Relaxed structures: Ge3N4

One point defect at a time was put into Ge3N4: N vacancy (site 2 of 2); Ge vacancy; Li interstitial. The perfect cell has 28 atoms. Its lattice was held, and the atoms relaxed.

A neutral N vacancy (site 2 of 2) in Ge3N4 (P63/m), 28-atom cell, spin-polarized, relaxed in PBEsol (Quantum ESPRESSO):
{"group": "P-6", "cell": {"a": 8.057, "c": 6.169}, "sites": [["Ge", "3j", 0.4214, 0.1808, 0], ["Ge", "3k", 0.4047, 0.1715, 0.5], ["Ge", "6l", 0.1731, 0.7671, 0.2491], ["N", "1f", "2/3", "1/3", 0.5], ["N", "2h", "1/3", "2/3", 0.2498], ["N", "3j", 0.028, 0.7046, 0], ["N", "3k", 0.0303, 0.7049, 0.5], ["N", "6l", 0.3384, 0.0306, 0.2488]]}

A neutral Li interstitial in Ge3N4 (P63/m), 28-atom cell, relaxed in PBEsol (Quantum ESPRESSO):
{"group": "P-3", "cell": {"a": 8.057, "c": 6.169}, "sites": [["Ge", "6g", 0.1673, 0.7591, 0.3728], ["Ge", "6g", 0.1689, 0.7617, 0.8748], ["Li", "1b", 0, 0, 0.5], ["N", "2d", "1/3", "2/3", 0.3789], ["N", "2d", "1/3", "2/3", 0.869], ["N", "6g", 0.024, 0.6902, 0.1234], ["N", "6g", 0.0249, 0.7136, 0.6244]]}
